Relaxed structures: TiTaNbN3

A uniaxial stress strained TiTaNbN3 along [010]. Positive strain is tensile. Indices refer to the conventional cell of the ordered crystal (Imm2). The atoms and the rest of the lattice relaxed, so that the only stress is the imposed one.

TiTaNbN3 (Imm2), unstable to distortion according to a learned potential, relaxed in PBE (GPAW):
{"group": "Imm2", "cell": {"a": 3.072, "b": 4.36, "c": 9.315}, "sites": [["N", "2a", 0, 0, 0.3431], ["N", "2a", 0, 0, 0.6611], ["N", "2a", 0, 0, 0.9934], ["Nb", "2b", 0, 0.5, 0.6677], ["Ta", "2b", 0, 0.5, 0.3273], ["Ti", "2b", 0, 0.5, 0.0074]]}

TiTaNbN3 (Imm2), unstable to distortion according to a learned potential, relaxed in LAK (VASP):
{"group": "Imm2", "cell": {"a": 3.087, "b": 4.368, "c": 9.46}, "sites": [["N", "2a", 0, 0, 0.3486], ["N", "2a", 0, 0, 0.6605], ["N", "2a", 0, 0, 0.9866], ["Nb", "2b", 0, 0.5, 0.6687], ["Ta", "2b", 0, 0.5, 0.3215], ["Ti", "2b", 0, 0.5, 0.014]]}

TiTaNbN3 (Imm2), -0.5% uniaxial strain along [010], relaxed in r2SCAN (VASP):
{"group": "Imm2", "cell": {"a": 3.062, "b": 4.323, "c": 9.355}, "sites": [["N", "2a", 0, 0, 0.3467], ["N", "2a", 0, 0, 0.6598], ["N", "2a", 0, 0, 0.9897], ["Nb", "2b", 0, 0.5, 0.6688], ["Ta", "2b", 0, 0.5, 0.3234], ["Ti", "2b", 0, 0.5, 0.0115]]}

TiTaNbN3 (Imm2), -0.5% uniaxial strain along [010], relaxed in PBE (GPAW):
{"group": "Imm2", "cell": {"a": 3.074, "b": 4.338, "c": 9.326}, "sites": [["N", "2a", 0, 0, 0.3433], ["N", "2a", 0, 0, 0.661], ["N", "2a", 0, 0, 0.9932], ["Nb", "2b", 0, 0.5, 0.6677], ["Ta", "2b", 0, 0.5, 0.327], ["Ti", "2b", 0, 0.5, 0.0078]]}

TiTaNbN3 (Imm2), -0.5% uniaxial strain along [010], relaxed in PBEsol (SIESTA):
{"group": "Imm2", "cell": {"a": 3.054, "b": 4.31, "c": 9.26}, "sites": [["N", "2a", 0, 0, 0.3439], ["N", "2a", 0, 0, 0.6609], ["N", "2a", 0, 0, 0.993], ["Nb", "2b", 0, 0.5, 0.6679], ["Ta", "2b", 0, 0.5, 0.3271], ["Ti", "2b", 0, 0.5, 0.0072]]}

TiTaNbN3 (Imm2), +0.5% uniaxial strain along [010], relaxed in r2SCAN (VASP):
{"group": "Imm2", "cell": {"a": 3.058, "b": 4.366, "c": 9.325}, "sites": [["N", "2a", 0, 0, 0.346], ["N", "2a", 0, 0, 0.66], ["N", "2a", 0, 0, 0.9909], ["Nb", "2b", 0, 0.5, 0.6688], ["Ta", "2b", 0, 0.5, 0.3246], ["Ti", "2b", 0, 0.5, 0.0096]]}

TiTaNbN3 (Imm2), +0.5% uniaxial strain along [010], relaxed in PBE (GPAW):
{"group": "Imm2", "cell": {"a": 3.07, "b": 4.381, "c": 9.305}, "sites": [["N", "2a", 0, 0, 0.3431], ["N", "2a", 0, 0, 0.661], ["N", "2a", 0, 0, 0.9937], ["Nb", "2b", 0, 0.5, 0.6678], ["Ta", "2b", 0, 0.5, 0.3275], ["Ti", "2b", 0, 0.5, 0.0069]]}

TiTaNbN3 (Imm2), +0.5% uniaxial strain along [010], relaxed in PBEsol (SIESTA):
{"group": "Imm2", "cell": {"a": 3.05, "b": 4.354, "c": 9.241}, "sites": [["N", "2a", 0, 0, 0.3438], ["N", "2a", 0, 0, 0.6609], ["N", "2a", 0, 0, 0.9933], ["Nb", "2b", 0, 0.5, 0.668], ["Ta", "2b", 0, 0.5, 0.3274], ["Ti", "2b", 0, 0.5, 0.0066]]}

TiTaNbN3 (Imm2), +1% uniaxial strain along [010], relaxed in r2SCAN (VASP):
{"group": "Imm2", "cell": {"a": 3.055, "b": 4.388, "c": 9.315}, "sites": [["N", "2a", 0, 0, 0.3457], ["N", "2a", 0, 0, 0.6601], ["N", "2a", 0, 0, 0.9913], ["Nb", "2b", 0, 0.5, 0.6689], ["Ta", "2b", 0, 0.5, 0.3251], ["Ti", "2b", 0, 0.5, 0.0089]]}

TiTaNbN3 (Imm2), +1% uniaxial strain along [010], relaxed in PBE (GPAW):
{"group": "Imm2", "cell": {"a": 3.068, "b": 4.403, "c": 9.294}, "sites": [["N", "2a", 0, 0, 0.3428], ["N", "2a", 0, 0, 0.6612], ["N", "2a", 0, 0, 0.9939], ["Nb", "2b", 0, 0.5, 0.6677], ["Ta", "2b", 0, 0.5, 0.3278], ["Ti", "2b", 0, 0.5, 0.0066]]}

TiTaNbN3 (Imm2), +1% uniaxial strain along [010], relaxed in LAK (VASP):
{"group": "Imm2", "cell": {"a": 3.084, "b": 4.412, "c": 9.423}, "sites": [["N", "2a", 0, 0, 0.3479], ["N", "2a", 0, 0, 0.6607], ["N", "2a", 0, 0, 0.9877], ["Nb", "2b", 0, 0.5, 0.6687], ["Ta", "2b", 0, 0.5, 0.3228], ["Ti", "2b", 0, 0.5, 0.0121]]}

TiTaNbN3 (Imm2), +1% uniaxial strain along [010], relaxed in PBEsol (SIESTA):
{"group": "Imm2", "cell": {"a": 3.047, "b": 4.375, "c": 9.235}, "sites": [["N", "2a", 0, 0, 0.3438], ["N", "2a", 0, 0, 0.6609], ["N", "2a", 0, 0, 0.9935], ["Nb", "2b", 0, 0.5, 0.668], ["Ta", "2b", 0, 0.5, 0.3276], ["Ti", "2b", 0, 0.5, 0.0063]]}

TiTaNbN3 (Imm2), +1% uniaxial strain along [010], other dimensions held, relaxed in r2SCAN (VASP):
{"group": "Imm2", "cell": {"a": 3.06, "b": 4.388, "c": 9.339}, "sites": [["N", "2a", 0, 0, 0.3458], ["N", "2a", 0, 0, 0.6602], ["N", "2a", 0, 0, 0.9909], ["Nb", "2b", 0, 0.5, 0.6688], ["Ta", "2b", 0, 0.5, 0.3248], ["Ti", "2b", 0, 0.5, 0.0095]]}

TiTaNbN3 (Imm2), +1% uniaxial strain along [010], other dimensions held, relaxed in PBE (GPAW):
{"group": "Imm2", "cell": {"a": 3.072, "b": 4.403, "c": 9.315}, "sites": [["N", "2a", 0, 0, 0.3429], ["N", "2a", 0, 0, 0.6612], ["N", "2a", 0, 0, 0.9937], ["Nb", "2b", 0, 0.5, 0.6677], ["Ta", "2b", 0, 0.5, 0.3276], ["Ti", "2b", 0, 0.5, 0.0069]]}

TiTaNbN3 (Imm2), +1% uniaxial strain along [010], other dimensions held, relaxed in PBEsol (SIESTA):
{"group": "Imm2", "cell": {"a": 3.052, "b": 4.375, "c": 9.251}, "sites": [["N", "2a", 0, 0, 0.3437], ["N", "2a", 0, 0, 0.661], ["N", "2a", 0, 0, 0.9933], ["Nb", "2b", 0, 0.5, 0.6679], ["Ta", "2b", 0, 0.5, 0.3276], ["Ti", "2b", 0, 0.5, 0.0065]]}
